Relaxed structures: K2CdSe2O6

Biaxial strain was applied to K2CdSe2O6 in the (0001) plane. Positive strain is tensile. The atoms and the rest of the lattice relaxed, so that the only stress is the imposed one.

K2CdSe2O6 (R-3m), relaxed in PBE (VASP):
{"group": "R-3m", "cell": {"a": 5.797, "c": 19.398}, "sites": [["Cd", "3a", 0, 0, 0], ["K", "6c", 0, 0, 0.1964], ["O", "18h", 0.0208, 0.5104, 0.2532], ["Se", "6c", 0, 0, 0.3761]]}

K2CdSe2O6 (R-3m), relaxed in PBEsol (SIESTA):
{"group": "R-3m", "cell": {"a": 5.714, "c": 18.936}, "sites": [["Cd", "3a", 0, 0, 0], ["K", "6c", 0, 0, 0.1985], ["O", "18h", 0.0122, 0.5061, 0.2509], ["Se", "6c", 0, 0, 0.3761]]}

K2CdSe2O6 (R-3m), -1% biaxial strain in the (0001) plane, relaxed in PBE (VASP):
{"group": "R-3m", "cell": {"a": 5.739, "c": 19.534}, "sites": [["Cd", "3a", 0, 0, 0], ["K", "6c", 0, 0, 0.1969], ["O", "18h", 0.0185, 0.5093, 0.2528], ["Se", "6c", 0, 0, 0.3766]]}

K2CdSe2O6 (R-3m), -1% biaxial strain in the (0001) plane, relaxed in PBEsol (SIESTA):
{"group": "R-3m", "cell": {"a": 5.657, "c": 19.069}, "sites": [["Cd", "3a", 0, 0, 0], ["K", "6c", 0, 0, 0.199], ["O", "18h", 0.0101, 0.5051, 0.2505], ["Se", "6c", 0, 0, 0.3766]]}

K2CdSe2O6 (R-3m), -0.5% biaxial strain in the (0001) plane, relaxed in PBE (VASP):
{"group": "R-3m", "cell": {"a": 5.768, "c": 19.465}, "sites": [["Cd", "3a", 0, 0, 0], ["K", "6c", 0, 0, 0.1967], ["O", "18h", 0.0197, 0.5098, 0.253], ["Se", "6c", 0, 0, 0.3763]]}

K2CdSe2O6 (R-3m), -0.5% biaxial strain in the (0001) plane, relaxed in PBEsol (SIESTA):
{"group": "R-3m", "cell": {"a": 5.685, "c": 19.002}, "sites": [["Cd", "3a", 0, 0, 0], ["K", "6c", 0, 0, 0.1988], ["O", "18h", 0.0112, 0.5056, 0.2507], ["Se", "6c", 0, 0, 0.3764]]}

K2CdSe2O6 (R-3m), +0.5% biaxial strain in the (0001) plane, relaxed in PBE (VASP):
{"group": "R-3m", "cell": {"a": 5.826, "c": 19.334}, "sites": [["Cd", "3a", 0, 0, 0], ["K", "6c", 0, 0, 0.1961], ["O", "18h", 0.0219, 0.511, 0.2534], ["Se", "6c", 0, 0, 0.3759]]}

K2CdSe2O6 (R-3m), +0.5% biaxial strain in the (0001) plane, relaxed in PBEsol (SIESTA):
{"group": "R-3m", "cell": {"a": 5.742, "c": 18.873}, "sites": [["Cd", "3a", 0, 0, 0], ["K", "6c", 0, 0, 0.1983], ["O", "18h", 0.0133, 0.5066, 0.2511], ["Se", "6c", 0, 0, 0.3759]]}

K2CdSe2O6 (R-3m), +1% biaxial strain in the (0001) plane, relaxed in PBE (VASP):
{"group": "R-3m", "cell": {"a": 5.855, "c": 19.272}, "sites": [["Cd", "3a", 0, 0, 0], ["K", "6c", 0, 0, 0.1958], ["O", "18h", 0.023, 0.5115, 0.2535], ["Se", "6c", 0, 0, 0.3757]]}

K2CdSe2O6 (R-3m), +1% biaxial strain in the (0001) plane, relaxed in PBEsol (SIESTA):
{"group": "R-3m", "cell": {"a": 5.771, "c": 18.811}, "sites": [["Cd", "3a", 0, 0, 0], ["K", "6c", 0, 0, 0.1979], ["O", "18h", 0.0143, 0.5072, 0.2513], ["Se", "6c", 0, 0, 0.3756]]}

K2CdSe2O6 (R-3m), +1% biaxial strain in the (0001) plane, other dimensions held, relaxed in PBE (VASP):
{"group": "R-3m", "cell": {"a": 5.855, "c": 19.398}, "sites": [["Cd", "3a", 0, 0, 0], ["K", "6c", 0, 0, 0.1959], ["O", "18h", 0.0229, 0.5115, 0.2538], ["Se", "6c", 0, 0, 0.3756]]}

K2CdSe2O6 (R-3m), +1% biaxial strain in the (0001) plane, other dimensions held, relaxed in PBEsol (SIESTA):
{"group": "R-3m", "cell": {"a": 5.771, "c": 18.935}, "sites": [["Cd", "3a", 0, 0, 0], ["K", "6c", 0, 0, 0.198], ["O", "18h", 0.0142, 0.5071, 0.2516], ["Se", "6c", 0, 0, 0.3756]]}
